Relaxed structures: Ti5Sn

The outermost plane of Ti on both faces of a (100) film of Ti5Sn was replaced by Zr, Nb or Hf. The film has 24 atoms in its cell. They relaxed, at the in-plane lattice that an earlier step gave it.

A (100) film of Ti5Sn, about 8 Å thick, relaxed in PBEsol:
24
Lattice="12.9792 0 0 0 3.9741 0 0 0 19.016" pbc="T T F"
Sn 0 1.987 6.279
Ti 2.088 0 6.606
Ti 6.49 0 6.633
Ti 10.891 0 6.606
Ti 4.317 1.987 6.677
Ti 8.662 1.987 6.677
Ti 0 0 8.378
Ti 2.231 1.987 8.445
Ti 10.748 1.987 8.445
Ti 4.314 0 8.515
Ti 8.665 0 8.515
Sn 6.49 1.987 8.6
Sn 0 1.987 10.417
Ti 2.176 0 10.501
Ti 10.804 0 10.501
Ti 6.49 0 10.638
Ti 4.258 1.987 10.572
Ti 8.721 1.987 10.572
Ti 2.172 1.987 12.339
Ti 10.807 1.987 12.339
Ti 0 0 12.383
Ti 4.402 0 12.41
Ti 8.577 0 12.41
Sn 6.49 1.987 12.737

A (100) film of Ti5Sn, about 8 Å thick, with Zr for the outermost Ti, relaxed in PBEsol:
24
Lattice="12.9792 0 0 0 3.9741 0 0 0 19.4582" pbc="T T F"
Sn 0 1.987 6.42
Zr 2.093 0 6.609
Zr 6.49 0 6.589
Zr 10.886 0 6.609
Zr 4.317 1.987 6.722
Zr 8.662 1.987 6.722
Ti 0 0 8.569
Ti 2.249 1.987 8.7
Ti 10.73 1.987 8.7
Ti 4.345 0 8.782
Ti 8.634 0 8.782
Sn 6.49 1.987 8.824
Sn 0 1.987 10.634
Ti 2.145 0 10.676
Ti 10.834 0 10.676
Ti 4.241 1.987 10.758
Ti 8.738 1.987 10.758
Ti 6.49 0 10.89
Zr 2.172 1.987 12.736
Zr 10.807 1.987 12.736
Zr 4.397 0 12.849
Zr 8.582 0 12.849
Zr 0 0 12.869
Sn 6.49 1.987 13.038

A (100) film of Ti5Sn, about 8 Å thick, with Nb for the outermost Ti, relaxed in PBEsol:
24
Lattice="12.9792 0 0 0 3.9741 0 0 0 19.4582" pbc="T T F"
Sn 0 1.987 6.45
Nb 2.259 0 6.83
Nb 6.49 0 6.838
Nb 10.72 0 6.83
Nb 4.394 1.987 6.876
Nb 8.586 1.987 6.876
Ti 0 0 8.556
Ti 2.19 1.987 8.695
Ti 10.789 1.987 8.695
Ti 4.394 0 8.835
Ti 8.585 0 8.835
Sn 6.49 1.987 8.901
Ti 2.096 0 10.623
Ti 10.883 0 10.623
Sn 0 1.987 10.557
Ti 4.3 1.987 10.763
Ti 8.679 1.987 10.763
Ti 6.49 0 10.902
Nb 0 0 12.62
Nb 4.231 0 12.628
Nb 8.749 0 12.628
Nb 2.096 1.987 12.583
Nb 10.883 1.987 12.583
Sn 6.49 1.987 13.008

A (100) film of Ti5Sn, about 8 Å thick, with Hf for the outermost Ti, relaxed in PBEsol:
24
Lattice="12.9792 0 0 0 3.9741 0 0 0 19.4582" pbc="T T F"
Sn 0 1.987 6.387
Hf 2.094 0 6.64
Hf 6.49 0 6.631
Hf 10.885 0 6.64
Hf 4.313 1.987 6.747
Hf 8.666 1.987 6.747
Ti 0 0 8.542
Ti 2.255 1.987 8.669
Ti 10.724 1.987 8.669
Ti 4.346 0 8.763
Ti 8.634 0 8.763
Sn 6.49 1.987 8.849
Sn 0 1.987 10.609
Ti 2.144 0 10.695
Ti 10.835 0 10.695
Ti 4.234 1.987 10.789
Ti 8.745 1.987 10.789
Ti 6.49 0 10.916
Hf 2.177 1.987 12.711
Hf 10.802 1.987 12.711
Hf 0 0 12.827
Hf 4.396 0 12.818
Hf 8.584 0 12.818
Sn 6.49 1.987 13.072
